Relaxed structures: SrCaZr2Al8

In SrCaZr2Al8, one Zr atom in 8 (next to 12 Al, 1 Ca and 3 Zr) was replaced by Ti or Nb. All runs used one cell of 48 atoms, in which the atoms and the lattice relaxed.

SrCaZr2Al8 (R3m), relaxed in PBEsol:
{"group": "R3m", "cell": {"a": 5.439, "c": 27.158}, "sites": [["Al", "3a", 0, 0, 0.1876], ["Al", "3a", 0, 0, 0.6872], ["Al", "9b", 0.0041, 0.502, 0.443], ["Al", "9b", 0.1688, 0.3377, 0.2656], ["Ca", "3a", 0, 0, 0.9988], ["Sr", "3a", 0, 0, 0.3743], ["Zr", "3a", 0, 0, 0.5029], ["Zr", "3a", 0, 0, 0.8733]]}

Ti substituting for Zr (next to 12 Al, 1 Ca and 3 Zr) in SrCaZr2Al8 (R3m), 1 in 8, relaxed in PBEsol:
{"group": "R3m", "cell": {"a": 10.86, "c": 27.12}, "sites": [["Al", "3a", 0, 0, 0.1877], ["Al", "3a", 0, 0, 0.6873], ["Al", "9b", 0.0004, 0.5002, 0.687], ["Al", "9b", 0.0823, 0.1646, 0.5989], ["Al", "9b", 0.0843, 0.1687, 0.1097], ["Al", "9b", 0.1637, 0.0818, 0.7771], ["Al", "9b", 0.1669, 0.3339, 0.521], ["Al", "9b", 0.1694, 0.0847, 0.2656], ["Al", "18c", 0.002, 0.2499, 0.9321], ["Al", "18c", 0.084, 0.4155, 0.1097], ["Ca", "3a", 0, 0, 0.9973], ["Ca", "9b", 0.1667, 0.3334, 0.3323], ["Sr", "3a", 0, 0, 0.3742], ["Sr", "9b", 0.0001, 0.5001, 0.3744], ["Ti", "3a", 0, 0, 0.8716], ["Zr", "3a", 0, 0, 0.5027], ["Zr", "9b", 0.0028, 0.5014, 0.5031], ["Zr", "9b", 0.1669, 0.3339, 0.2068]]}

Nb substituting for Zr (next to 12 Al, 1 Ca and 3 Zr) in SrCaZr2Al8 (R3m), 1 in 8, relaxed in PBEsol:
{"group": "R3m", "cell": {"a": 10.846, "c": 27.139}, "sites": [["Al", "3a", 0, 0, 0.3129], ["Al", "3a", 0, 0, 0.8122], ["Al", "9b", 0.001, 0.5005, 0.8123], ["Al", "9b", 0.0819, 0.1638, 0.2229], ["Al", "9b", 0.0848, 0.1697, 0.7343], ["Al", "9b", 0.1652, 0.0826, 0.401], ["Al", "9b", 0.1668, 0.3336, 0.6464], ["Al", "9b", 0.1686, 0.0843, 0.8903], ["Al", "18c", 0.0017, 0.251, 0.5569], ["Al", "18c", 0.0865, 0.4179, 0.7345], ["Ca", "3a", 0, 0, 0.0025], ["Ca", "9b", 0.0001, 0.5, 0.0011], ["Nb", "3a", 0, 0, 0.1284], ["Sr", "3a", 0, 0, 0.6258], ["Sr", "9b", 0.0001, 0.5, 0.6256], ["Zr", "3a", 0, 0, 0.4972], ["Zr", "9b", 0.0007, 0.5004, 0.1267], ["Zr", "9b", 0.1691, 0.3383, 0.8302]]}
